Relaxed structures: InScPI

In InScPI, every I atom was replaced by Cl or Br. Each began in the structure of InScPI, and the atoms and the lattice relaxed within its symmetry.

InScPBr (P4mm), held on the lattice of InScPI, relaxed in rev-vdW-DF2 (VASP):
{"group": "P4mm", "cell": {"a": 3.688, "c": 8.813}, "sites": [["Br", "1b", 0.5, 0.5, 0.6829], ["In", "1a", 0, 0, 0.4986], ["P", "1b", 0.5, 0.5, 0.1645], ["Sc", "1a", 0, 0, 0.154]]}
